Monoclinic Sr2HfZrP4 from first principles

The starting structure is a calculated one from the Alexandria database (agm004844427).

Structure relaxed by PBEsol in a DFT program. Relaxed separately: the hybrid HSE06, the machine-learned potential MACE-MPA-0 and r2SCAN.

Computing times, on virtual CPUs of a shared AMD EPYC server
Method | k-points | One run
PBEsol | 6×9×5 | 48 s on 1 CPU
r2SCAN | 6×9×5 | 57 s on 1 CPU
HSE06 | 5×7×4 | 46 s on 4 CPUs
MACE-MPA-0 | n/a | under 1 s on 1 CPU
One run is the wall time to compute the 8-atom cell from scratch, at fixed geometry with those k-points, plus any analysis of its bands, orbitals and charges, which differs between methods.

The formation energy's elemental references include orthorhombic P. HSE06 tends to make a metal's bands too wide and its moments too large, so a GGA is often nearer to measurement. The density of states is a broadened average over interpolated bands, and can be 20% or more from the value at the Fermi level itself.

The crystal is monoclinic (P2/m). Its primitive cell in POSCAR format:
Sr2HfZrP4
1.0
6.6954 0 0.0055
0 3.8596 0
-2.2304 0 6.8112
P Sr Zr Hf
4 2 1 1
Direct
0.2349 0 0.7104
0.7651 0 0.2896
0.261 0.5 0.2886
0.739 0.5 0.7114
0 0 0
0.5 0.5 0
0.5 0 0.5
0 0.5 0.5

Formation energy (eV/atom): PBEsol gives −1.253, HSE06 gives −1.360, MACE-MPA-0 gives −1.224, r2SCAN gives −1.421
Volume per atom (Å³): PBEsol gives 22.01, HSE06 gives 22.77, MACE-MPA-0 gives 22.97, r2SCAN gives 22.92
Bulk modulus (GPa): PBEsol gives 83, MACE-MPA-0 gives 80, r2SCAN gives 82
Density of states at E_F (states/eV per atom): PBEsol gives 0.15, HSE06 gives 0.06, r2SCAN gives 0.10
Shear modulus (GPa): PBEsol gives 53, MACE-MPA-0 gives 50, r2SCAN gives 56
Debye temperature from elasticity (K): PBEsol gives 369, MACE-MPA-0 gives 363, r2SCAN gives 382
Highest phonon at Γ (cm⁻¹): PBEsol gives 322, HSE06 gives 328, MACE-MPA-0 gives 307, r2SCAN gives 327

It has no band gap in PBEsol. It has none in HSE06 either.

At 0 K, PBEsol finds no imaginary vibration at the zone centre.